Monoclinic Zr2RhAu6 from first principles

The starting structure is a calculated one from the Alexandria database (agm005675600).

Our DFT code relaxed the cell in r2SCAN, with our DFT code's soft PAW datasets, plane waves to 500 eV, Gaussian smearing of 0.1 eV. That geometry also served for the hybrid HSE06 (our DFT code). A copy was also relaxed with PBEsol (our DFT code) and the machine-learned potential PET-OMat-S.

Computing times, on virtual CPUs of a shared AMD EPYC server
Method | k-points | One run
r2SCAN (our DFT code) | 9×9×5 | 99 s on 2 CPUs
r2SCAN (VASP) | 9×9×5 | not given
PBEsol (our DFT code) | 9×9×5 | 1.7 min on 1 CPU
OFR2 (VASP) | 9×9×5 | not given
HSE06 (our DFT code) | 9×9×5 | 2.2 min on 12 CPUs
PET-OMat-S | n/a | under 1 s on 1 CPU
One run is the wall time to compute the 9-atom cell from scratch, at fixed geometry with those k-points, plus any analysis of its bands, orbitals and charges, which differs between methods.

HSE06 tends to make a metal's bands too wide and its moments too large, so a GGA is often nearer to measurement. The density of states is a broadened average over interpolated bands, and can be 20% or more from the value at the Fermi level itself.

data_Zr2RhAu6
_symmetry_space_group_name_H-M 'C2/m'
_symmetry_Int_Tables_number 12
_cell_length_a 13.213
_cell_length_b 3.829
_cell_length_c 6.884
_cell_angle_alpha 90
_cell_angle_beta 113.03
_cell_angle_gamma 90
loop_
_atom_site_label
_atom_site_fract_x
_atom_site_fract_y
_atom_site_fract_z
Zr1 0.5575 0 0.306
Rh1 0 0 0
Au1 0.1039 0 0.666
Au2 0.2252 0 0.3342
Au3 0.6628 0 0.0011

At 0 K, PBEsol finds no imaginary vibration at the zone centre.

Property | Method and value
Formation energy (eV/atom) | r2SCAN gives −0.485, PBEsol gives −0.482, PET-OMat-S gives −0.477
Volume per atom (Å³) | r2SCAN gives 17.81, PBEsol gives 17.32, PET-OMat-S gives 18.16
Bulk modulus (GPa) | PBEsol gives 173, PET-OMat-S gives 143
Density of states at E_F (states/eV per atom) | r2SCAN gives 0.39, HSE06 gives 0.30, PBEsol gives 0.40
Highest phonon at Γ (cm⁻¹) | PBEsol gives 205, PET-OMat-S gives 191

It has no band gap in r2SCAN. It has none in HSE06 either.